Computed properties of ReMo3S4Te4 (P3m1)

This crystal was built from WMo3S4Te4 (P3m1; itself made from MoS2 by substitution) by replacing W by Re.

How was it computed?
We optimised the atoms and lattice with plane-wave rVV10 in our DFT code, keeping the symmetry.

Computing times, on virtual CPUs of a shared Intel Xeon (Granite Rapids) server
Method | k-points | One run
rVV10 (our DFT code) | 10×10×1 | 1.9 min on 1 CPU
r2SCAN (VASP) | 10×10×1 | not given
One run is the wall time to compute the 12-atom cell from scratch, at fixed geometry with those k-points, plus any analysis of its bands, orbitals and charges, which differs between methods.

A machine-learned potential finds that this structure, once disturbed, distorts and gains at least 18 meV per atom. The density of states is a broadened average over interpolated bands, and can be 20% or more from the value at the Fermi level itself. The formation energy's elemental references include the S8 molecule. The geometry comes from the rVV10 functional, which tends to make lattice constants too large, by up to about 3%.

Where are the atoms?
The crystal is trigonal (P3m1). Its primitive cell in extended XYZ format, in Å:
12
Lattice="-3.37 0 0 1.685 2.9185 0 0 0 -26.8178" pbc="T T T"
S 0 0 -14.658
S -1.685 0.973 -8.596
S 0 0 -1.933
S -1.685 0.973 -11.65
Mo -1.685 0.973 -16.152
Mo 0 0 -10.121
Mo -1.685 0.973 -3.427
Te 0 0 -18.093
Te -1.685 0.973 -21.688
Te -1.685 0.973 -25.579
Te 0 0 -5.371
Re 0 0 -23.639

What does the calculation predict?
Property | rVV10
Formation energy (eV/atom) | −0.395
Volume per atom (Å³) | 21.98
Density of states within 0.4 eV of E_F (states/eV per atom) | 0.28

It has no band gap in rVV10.